Relaxed structures: Ge2Sb2Te5

In Ge2Sb2Te5, one Sb atom in 8 (site 1 of 2) was replaced by Pb or Bi. All runs used one cell of 36 atoms, in which the atoms and the lattice relaxed.

Pb substituting for Sb (site 1 of 2) in Ge2Sb2Te5 (Cm), 1 in 8, relaxed in r2SCAN:
36
Lattice="6.896 -6.0804 6.6494 -6.896 -6.0804 -6.6494 7.148 6.0804 -6.9156" pbc="T T T"
Sb 1.581 -3.044 -9.689
Te 1.66 0 -9.541
Te 4.557 -3.01 -8.155
Te 4.557 3.01 -8.155
Ge 6.99 -3.055 -6.92
Ge 6.99 3.055 -6.92
Ge -0.191 -6.08 -6.751
Te 0.211 -3.041 -6.818
Te 2.966 -6.08 -5.487
Te 2.884 0 -5.524
Ge 2.514 -3.037 -5.412
Ge -4.415 -6.08 -5.307
Te 5.868 -3.087 -4.357
Te 5.868 3.087 -4.357
Te -1.181 -6.08 -4.143
Sb 5.637 -6.08 -3.963
Pb 5.608 0 -3.914
Sb -1.418 -3.037 -3.811
Sb 8.477 -3.036 -3.04
Sb 1.485 0 -2.951
Sb 1.532 -6.08 -2.903
Te 8.693 0 -2.869
Te 1.571 -9.124 -2.791
Te 1.571 -3.037 -2.791
Te 4.389 -6.08 -1.418
Te 4.262 0 -1.236
Te 7.107 -3.039 -0.169
Ge 6.856 -6.08 -0.147
Te 0.19 -6.08 -0.031
Te 0.16 0 -0.049
Ge 9.41 -3.043 1.237
Te 2.861 -9.123 1.331
Te 2.861 -3.038 1.331
Ge 2.465 -6.08 1.44
Te 5.698 -6.08 2.438
Sb 5.478 -3.044 2.838

Pb substituting for Sb (site 1 of 2) in Ge2Sb2Te5 (Cm), 1 in 8, relaxed in PBE:
36
Lattice="6.9106 -6.114 6.7077 -6.9106 -6.114 -6.7077 7.1304 6.114 -6.9424" pbc="T T T"
Sb 1.573 -3.063 -9.744
Te 1.612 0 -9.582
Te 4.496 -2.991 -8.194
Te 4.496 2.991 -8.194
Ge 6.978 -3.07 -6.95
Ge 6.978 3.07 -6.95
Te 0.184 -3.059 -6.854
Ge -0.171 -6.114 -6.791
Te 2.861 0 -5.56
Te 2.94 -6.114 -5.524
Ge 2.531 -3.061 -5.463
Ge -4.393 -6.114 -5.387
Te 5.832 -3.109 -4.374
Te 5.832 3.109 -4.374
Te -1.206 -6.114 -4.18
Sb 5.651 -6.114 -3.968
Pb 5.626 0 -3.929
Sb -1.404 -3.056 -3.842
Sb 8.483 -3.051 -3.037
Sb 1.556 -6.114 -2.905
Sb 1.492 0 -2.943
Te 1.544 -9.174 -2.798
Te 1.544 -3.054 -2.798
Te 8.68 0 -2.84
Te 4.355 -6.114 -1.403
Te 4.229 0 -1.227
Ge 6.892 -6.114 -0.12
Te 7.095 -3.054 -0.146
Te 0.145 0 -0.05
Te 0.187 -6.114 -0.03
Ge 9.442 -3.053 1.245
Te 2.851 -9.17 1.338
Te 2.851 -3.058 1.338
Ge 2.494 -6.114 1.445
Te 5.688 -6.114 2.474
Sb 5.506 -3.058 2.866

Bi substituting for Sb (site 1 of 2) in Ge2Sb2Te5 (Cm), 1 in 8, relaxed in r2SCAN:
36
Lattice="6.8914 -6.0988 6.6936 -6.8914 -6.0988 -6.6936 7.08 6.0988 -6.8971" pbc="T T T"
Sb 1.532 -3.042 -9.674
Te 1.643 0 -9.562
Te 4.47 -3.044 -8.149
Te 4.47 3.044 -8.149
Ge 6.913 -3.062 -6.936
Ge 6.913 3.062 -6.936
Ge -0.141 -6.099 -6.786
Te 0.214 -3.048 -6.819
Te 2.946 -6.099 -5.468
Te 2.896 0 -5.504
Ge 2.541 -3.039 -5.411
Ge -4.434 -6.099 -5.297
Te 5.819 -3.083 -4.33
Te 5.819 3.083 -4.33
Te -1.198 -6.099 -4.182
Sb 5.519 -6.099 -3.928
Bi 5.526 0 -3.929
Sb -1.455 -3.048 -3.843
Sb 8.423 -3.057 -2.981
Sb 1.441 -6.099 -2.904
Sb 1.417 0 -2.905
Te 8.573 0 -2.872
Te 1.566 -9.151 -2.786
Te 1.566 -3.047 -2.786
Te 4.347 -6.099 -1.35
Te 4.308 0 -1.265
Ge 6.789 -6.099 -0.126
Te 7.105 -3.05 -0.125
Te 0.153 -6.099 -0.011
Te 0.14 0 -0.022
Te 2.863 -9.151 1.337
Ge 9.432 -3.059 1.283
Te 2.863 -3.047 1.337
Ge 2.472 -6.099 1.408
Te 5.687 -6.099 2.483
Sb 5.436 -3.05 2.851

Bi substituting for Sb (site 1 of 2) in Ge2Sb2Te5 (Cm), 1 in 8, relaxed in PBE:
36
Lattice="6.9127 -6.1321 6.765 -6.9127 -6.1321 -6.765 7.0562 6.1321 -6.9236" pbc="T T T"
Sb 1.525 -3.063 -9.746
Te 1.579 0 -9.62
Te 4.412 -3.049 -8.183
Te 4.412 3.049 -8.183
Ge 6.908 -3.075 -6.958
Ge 6.908 3.075 -6.958
Te 0.177 -3.066 -6.858
Ge -0.137 -6.132 -6.838
Te 2.915 -6.132 -5.508
Ge 2.543 -3.063 -5.471
Te 2.868 0 -5.538
Ge -4.436 -6.132 -5.38
Te 5.792 -3.102 -4.343
Te 5.792 3.102 -4.343
Te -1.222 -6.132 -4.22
Sb 5.541 -6.132 -3.926
Sb -1.433 -3.066 -3.866
Bi 5.533 0 -3.933
Sb 8.438 -3.069 -2.981
Sb 1.453 -6.132 -2.924
Sb 1.428 0 -2.917
Te 8.548 0 -2.853
Te 1.529 -9.2 -2.797
Te 1.529 -3.064 -2.797
Te 4.313 -6.132 -1.332
Te 4.272 0 -1.25
Ge 6.805 -6.132 -0.097
Te 7.09 -3.066 -0.093
Te 0.138 -6.132 -0.004
Te 0.118 0 -0.015
Te 2.853 -9.2 1.349
Te 2.853 -3.064 1.349
Ge 9.455 -3.069 1.294
Ge 2.495 -6.132 1.401
Te 5.685 -6.132 2.525
Sb 5.48 -3.066 2.899
